Computed properties of Pd6AgAu3In2 (Cm)

Pd6AgAu3In2 was derived from Pd3Ag2Sn (Cmmm) by replacing 75% of the Ag by Au in an ordered pattern, then replacing Sn by In.

The geometry is from PBEsol (our DFT code, 420 eV cutoff) under symmetry constraints. Values from the hybrid HSE06 (our DFT code), the machine-learned potential PET-MAD-S 1.6 and r2SCAN (our DFT code) follow a separate relaxation.

Computing times, on virtual CPUs of a shared AMD EPYC server
Method | k-points | One run
PBEsol (our DFT code) | 6×6×5 | 2.2 min on 1 CPU
r2SCAN (our DFT code) | 6×6×5 | 1.9 min on 1 CPU
MS-PBEl (VASP) | 6×6×5 | not given
HISS (our DFT code) | 6×6×5 | 2.3 min on 8 CPUs
HSE06 (our DFT code) | 6×6×5 | 1.9 min on 8 CPUs
PET-MAD-S 1.6 | n/a | under 1 s on 1 CPU
PBEsol+DMFT (w2dynamics) | 6×6×6 | not given
One run is the wall time to compute the 12-atom cell from scratch, at fixed geometry with those k-points, plus any analysis of its bands, orbitals and charges, which differs between methods. DMFT's k-points and times are for primitive cells, which can have fewer atoms, and one run covers its bands and all the iterations of its loop.

HSE06 tends to make a metal's bands too wide and its moments too large, so a GGA is often nearer to measurement. The density of states is a broadened average over interpolated bands, and can be 20% or more from the value at the Fermi level itself.

Monoclinic, Cm (No. 8), with a = 8.370 Å, b = 7.453 Å, c = 6.518 Å, β = 108.8°
Pd 4b (1/4, 0.252, 0), 4b (0.418, 0.248, 0.671), 4b (0.082, 0.250, 0.329)
Ag 2a (0.835, 0, 0.340)
Au 2a (0.334, 0, 0.336), 2a (0.164, 0, 0.662), 2a (2/3, 0, 0.661)
In 2a (0.000, 0, 0.999), 2a (0.500, 0, 0.002)

Property | PBEsol | HSE06 | PET-MAD-S 1.6 | r2SCAN
Formation energy (eV/atom) | −0.337 | −0.456 | −0.343 | −0.368
Volume per atom (Å³) | 16.04 | 16.53 | 16.56 | 16.46
Bulk modulus (GPa) | 169 | n/a | 127 | 153
Density of states within 0.4 eV of E_F (states/eV per atom) | 0.30 | 0.21 | n/a | 0.26
Shear modulus (GPa) | 52 | n/a | 43 | 46
Debye temperature from elasticity (K) | 261 | n/a | 237 | 245
Highest phonon at Γ (cm⁻¹) | 199 | n/a | 180 | 189

It has no band gap in PBEsol. It has none in HISS or HSE06 either. Dynamical mean-field theory (PBEsol+DMFT in w2dynamics; U = 5.1 eV and J = 0.7 eV on Pd d) describes the paramagnet at 600 K. Such results depend on U and J. The paramagnet is a Fermi liquid. It has a mass enhancement of 1.0 and no large unscreened d moment.

At 0 K, PBEsol finds no imaginary vibration at the zone centre.